Crystal record: RbCdBr3 (P63mc)

RbCdBr3 was built from CsCdBr3 (Pm-3m) by replacing Cs by Rb, then relaxing it anew from a structure of space group P63mc.

Structure relaxed by r2SCAN in the program VASP. Also run on that structure: the hybrid PBE0 (Quantum ESPRESSO). Relaxed separately: PBEsol (VASP) and the machine-learned potential SevenNet-0.

Computing times, on virtual CPUs of a shared Intel Xeon server
Method | k-points | One run
r2SCAN (VASP) | 4×4×4 | not given
r2SCAN (GPAW) | 4×4×4 | 5.2 min on 8 CPUs
PBEsol (VASP) | 4×4×4 | not given
rSCAN (VASP) | 4×4×4 | not given
PBE0 (Quantum ESPRESSO) | 2×2×2 | not given
SevenNet-0 | n/a | under 1 s on 1 CPU
One run is the wall time to compute the 10-atom cell from scratch, at fixed geometry with those k-points, plus any analysis of its bands, orbitals and charges, which differs between methods.

A machine-learned potential finds that this structure, once disturbed, distorts and gains at least 8 meV per atom. The relaxed crystal lies within 0.1 Å of the higher symmetry P63/mmc. In a test of crystals so near a higher symmetry, about one in twenty had stopped over 1 meV per atom short of its minimum. The formation energy's elemental references include the Br2 molecule.

The crystal is hexagonal (P63mc). Its primitive cell in extended XYZ format, in Å:
10
Lattice="7.6187 0 0 -3.8093 6.598 0 0 0 6.7399" pbc="T T T"
Br 1.92 1.108 4.254
Br 0 2.217 0.884
Br 5.699 1.108 4.254
Br 1.889 5.49 0.884
Br 3.809 4.381 4.254
Br -1.889 5.49 0.884
Cd 0 0 2.569
Cd 0 0 5.939
Rb 0 4.399 4.272
Rb 3.809 2.199 0.902

Property | r2SCAN | PBE0 | PBEsol | SevenNet-0
Band gap (eV) | 3.43 | 4.49 | 2.68 | n/a
Formation energy (eV/atom) | −1.548 | n/a | −1.346 | −1.348
Volume per atom (Å³) | 33.88 | n/a | 32.68 | 35.50
Harmonic-mean electron mass (m_e) | 0.341 | n/a | 0.296 | n/a
Mean electronic permittivity | n/a | n/a | 3.48 | n/a
Highest TO phonon at Γ (cm⁻¹) | n/a | n/a | 186 | 168

In r2SCAN the gap is direct; the valence edge is mainly Br p; the conduction edge is mainly Cd s, Br s and Br p.

At 0 K, PBEsol finds a vibration that is very soft or unstable.